Computed properties of LaHBrI (P63mc)

This crystal was modelled from YHBrI (P63mc) by replacing Y by La.

Structure relaxed by HSE06+D3 in the program VASP. Relaxed separately: r2SCAN+D3(BJ) (our DFT code) and the machine-learned potential PET-MAD-S 1.6+D3(BJ).

Computing times, on virtual CPUs of a shared AMD EPYC server
Method | k-points | One run
HSE06+D3 (VASP) | 4×4×1 | not given
r2SCAN+D3(BJ) (our DFT code) | 8×8×2 | 46 s on 1 CPU
r2SCAN+rVV10 (our DFT code) | 8×8×2 | 30 s on 1 CPU
DD-PBE0 (VASP) | 5×5×1 | not given
PET-MAD-S 1.6+D3(BJ) | n/a | under 1 s on 1 CPU
One run is the wall time to compute the 8-atom cell from scratch, at fixed geometry with those k-points, plus any analysis of its bands, orbitals and charges, which differs between methods. One run of DD-PBE0 (VASP) leaves out the run for its permittivity. Semilocal runs correct the energies, forces and stresses of HSE06+D3 (VASP) for a coarse k-mesh, and a single run's time leaves them out.

Spin-orbit coupling is left out of the properties listed below, though the crystal holds I. The formation energy's elemental references include the Br2 molecule and the I2 molecule. HSE06+D3 (VASP): In tests on layered crystals, this functional mostly had a layer's own lattice within 1%, but put the layers 2 to 3% too far apart. The HSE06+D3 k-mesh is coarse, which can put its gap about 0.05 eV off.

The crystal is hexagonal (P63mc). Its primitive cell in extended XYZ format, in Å:
8
Lattice="0 2.0777 -3.5987 0 2.0777 3.5987 15.1108 0 0" pbc="T T T"
H 0.029 2.078 1.2
H 7.585 2.078 -1.2
Br 5.646 2.078 1.2
Br 13.201 2.078 -1.2
La 15.103 0 0
La 7.548 0 0
I 9.741 2.078 1.2
I 2.186 2.078 -1.2

Band gap (eV): HSE06+D3 gives 4.41, r2SCAN+D3(BJ) gives 3.67
Formation energy (eV/atom): r2SCAN+D3(BJ) gives −1.846, PET-MAD-S 1.6+D3(BJ) gives −1.845
Volume per atom (Å³): HSE06+D3 gives 28.25, r2SCAN+D3(BJ) gives 27.77, PET-MAD-S 1.6+D3(BJ) gives 27.61
Bulk modulus (GPa): PET-MAD-S 1.6+D3(BJ) gives 23
Harmonic-mean electron mass (m_e): r2SCAN+D3(BJ) gives 1.766

In HSE06+D3 the gap is indirect; the conduction edge is mainly La d. VdW-DF3-opt1 in the program Quantum ESPRESSO disagrees on the harmonic-mean electron mass, giving 0.929 m_e.

At 0 K, HSE06+D3 finds no imaginary vibration at the zone centre.